Relaxed structures: FePdPb4

The amount of Cu in FePdPb4 was varied, by putting it in place of one Fe atom in cells of 48 and 24 atoms. In each cell the atoms and the lattice relaxed.

Cu substituting for Fe in FePdPb4 (I422), 12.5% Cu, spin-polarized, relaxed in PBEsol:
{"group": "I422", "cell": {"a": 13.697, "c": 11.448}, "sites": [["Cu", "2a", 0, 0, 0], ["Fe", "2b", 0, 0, 0.5], ["Fe", "4c", 0, 0.5, 0], ["Fe", "8j", 0.2468, 0.2532, 0.75], ["Pb", "16k", 0.0822, 0.3314, 0.3737], ["Pb", "16k", 0.0824, 0.1658, 0.6261], ["Pb", "16k", 0.0829, 0.3337, 0.8761], ["Pb", "16k", 0.0832, 0.1714, 0.1258], ["Pd", "4d", 0, 0.5, 0.25], ["Pd", "4e", 0, 0, 0.2398], ["Pd", "8g", 0.25, 0.25, 0.5]]}

Cu substituting for Fe in FePdPb4 (I422), 25% Cu, spin-polarized, relaxed in PBEsol:
{"group": "I422", "cell": {"a": 9.7, "c": 11.424}, "sites": [["Cu", "2a", 0, 0, 0], ["Fe", "2b", 0, 0, 0.5], ["Fe", "4d", 0, 0.5, 0.25], ["Pb", "16k", 0.0825, 0.2479, 0.3732], ["Pb", "16k", 0.0891, 0.2546, 0.8752], ["Pd", "4c", 0, 0.5, 0], ["Pd", "4e", 0, 0, 0.2379]]}
